Relaxed structures: Ti2NSb

Films of Ti2NSb were cut with (10-10) or (11-20) faces. Each has the bulk's composition, and bare surfaces. Indices refer to the conventional cell of the ordered crystal (P63/mmc). The in-plane lattice was held at the bulk's, and all atoms relaxed.

Ti2NSb (P63/mmc), relaxed in r2SCAN:
{"group": "P6_3/mmc", "cell": {"a": 3.254, "c": 12.656}, "sites": [["N", "2a", 0, 0, 0], ["Sb", "2c", "1/3", "2/3", 0.25], ["Ti", "4f", "1/3", "2/3", 0.5791]]}

Ti2NSb (P63/mmc), relaxed in PBEsol:
{"group": "P6_3/mmc", "cell": {"a": 3.216, "c": 12.637}, "sites": [["N", "2a", 0, 0, 0], ["Sb", "2c", "1/3", "2/3", 0.25], ["Ti", "4f", "1/3", "2/3", 0.5789]]}

The (10-10) surface of Ti2NSb (P63/mmc), 13.9 Å film, relaxed in r2SCAN:
40
Lattice="3.2537 0 0 0 12.6565 0 0 0 26.0004" pbc="T T F"
Sb 0 3.164 6.252
Ti 0 6.962 6.669
Ti 0 12.023 6.669
N 1.627 0.109 7.489
N 1.627 6.219 7.489
Sb 0 9.492 7.727
Ti 0 1.043 8.45
Ti 0 5.286 8.45
Sb 1.627 3.164 9.177
Ti 1.627 7.41 9.262
Ti 1.627 11.575 9.262
N 0 6.371 10.236
N 0 12.614 10.236
Sb 1.627 9.492 11.044
Ti 1.627 0.982 11.156
Ti 1.627 5.346 11.156
Sb 0 3.164 12.022
Ti 0 7.375 12.082
Ti 0 11.61 12.082
N 1.627 0 13
N 1.627 6.328 13
Ti 0 1.047 13.919
Ti 0 5.281 13.919
Sb 0 9.492 13.979
Ti 1.627 7.31 14.844
Ti 1.627 11.674 14.844
Sb 1.627 3.164 14.956
N 0 0.043 15.764
N 0 6.286 15.764
Ti 1.627 1.082 16.739
Ti 1.627 5.246 16.739
Sb 1.627 9.492 16.823
Ti 0 7.371 17.551
Ti 0 11.614 17.551
Sb 0 3.164 18.274
N 1.627 6.437 18.511
N 1.627 12.547 18.511
Ti 0 0.634 19.331
Ti 0 5.694 19.331
Sb 0 9.492 19.748

The (10-10) surface of Ti2NSb (P63/mmc), 13.9 Å film, relaxed in PBEsol:
40
Lattice="3.2165 0 0 0 12.6366 0 0 0 26.0004" pbc="T T F"
Sb 0 3.159 6.378
Ti 0 7.042 6.743
Ti 0 11.913 6.743
N 1.608 0.094 7.531
N 1.608 6.224 7.531
Sb 0 9.477 7.906
Ti 0 1.023 8.492
Ti 0 5.295 8.492
Sb 1.608 3.159 9.196
Ti 1.608 7.394 9.317
Ti 1.608 11.561 9.317
N 0 6.36 10.273
N 0 12.595 10.273
Sb 1.608 9.477 11.086
Ti 1.608 0.983 11.175
Ti 1.608 5.335 11.175
Sb 0 3.159 12.025
Ti 0 7.362 12.098
Ti 0 11.593 12.098
N 1.608 0 13
N 1.608 6.318 13
Ti 0 1.043 13.903
Ti 0 5.275 13.903
Sb 0 9.477 13.976
Ti 1.608 7.301 14.825
Ti 1.608 11.654 14.825
Sb 1.608 3.159 14.914
N 0 0.042 15.727
N 0 6.277 15.727
Ti 1.608 1.076 16.684
Ti 1.608 5.242 16.684
Sb 1.608 9.477 16.805
Ti 0 7.341 17.508
Ti 0 11.614 17.508
Sb 0 3.159 18.094
N 1.608 6.412 18.469
N 1.608 12.543 18.469
Ti 0 0.724 19.258
Ti 0 5.595 19.258
Sb 0 9.477 19.623

The (11-20) surface of Ti2NSb (P63/mmc), 8.0 Å film, relaxed in r2SCAN:
40
Lattice="12.6565 0 0 0 5.6355 0 0 0 19.4335" pbc="T T F"
Sb 9.492 0.512 6.048
Sb 3.164 5.123 6.048
Ti 0.914 1.059 6.616
Ti 5.414 1.059 6.616
Ti 7.242 4.577 6.616
Ti 11.742 4.577 6.616
N 0 2.818 6.706
N 6.328 2.818 6.706
Sb 3.164 1.878 7.99
Sb 9.492 3.758 7.99
N 0 0 8.129
N 6.328 0 8.129
Ti 7.445 1.861 8.141
Ti 11.54 1.861 8.141
Ti 1.117 3.775 8.141
Ti 5.212 3.775 8.141
Ti 1.021 0.943 9.717
Ti 5.307 0.943 9.717
Sb 9.492 0.9 9.717
N 0 2.818 9.717
N 6.328 2.818 9.717
Sb 3.164 4.736 9.717
Ti 7.349 4.692 9.717
Ti 11.635 4.692 9.717
N 0 0 11.304
N 6.328 0 11.304
Ti 7.445 1.861 11.292
Ti 11.54 1.861 11.292
Ti 1.117 3.775 11.292
Ti 5.212 3.775 11.292
Sb 3.164 1.878 11.444
Sb 9.492 3.758 11.444
N 0 2.818 12.728
N 6.328 2.818 12.728
Ti 0.914 1.059 12.817
Ti 5.414 1.059 12.817
Ti 7.242 4.577 12.817
Ti 11.742 4.577 12.817
Sb 9.492 0.512 13.386
Sb 3.164 5.123 13.386

The (11-20) surface of Ti2NSb (P63/mmc), 8.0 Å film, relaxed in PBEsol:
40
Lattice="12.6366 0 0 0 5.5711 0 0 0 19.4335" pbc="T T F"
Sb 9.477 0.581 6.15
Sb 3.159 4.991 6.15
Ti 0.932 1.05 6.662
Ti 5.387 1.05 6.662
N 0 2.786 6.722
N 6.318 2.786 6.722
Ti 7.25 4.521 6.662
Ti 11.705 4.521 6.662
Sb 3.159 1.87 8.014
Sb 9.477 3.701 8.014
N 0 0 8.149
N 6.318 0 8.149
Ti 7.427 1.831 8.157
Ti 11.528 1.831 8.157
Ti 1.109 3.74 8.157
Ti 5.21 3.74 8.157
Ti 1.018 0.942 9.717
Ti 5.3 0.942 9.717
Sb 9.477 0.884 9.717
N 0 2.786 9.717
N 6.318 2.786 9.717
Ti 7.336 4.629 9.717
Ti 11.619 4.629 9.717
Sb 3.159 4.687 9.717
N 0 0 11.284
N 6.318 0 11.284
Ti 7.427 1.831 11.277
Ti 11.528 1.831 11.277
Ti 1.109 3.74 11.277
Ti 5.21 3.74 11.277
Sb 3.159 1.87 11.419
Sb 9.477 3.701 11.419
N 0 2.786 12.712
N 6.318 2.786 12.712
Ti 0.932 1.05 12.772
Ti 5.387 1.05 12.772
Ti 7.25 4.521 12.772
Ti 11.705 4.521 12.772
Sb 9.477 0.581 13.284
Sb 3.159 4.991 13.284
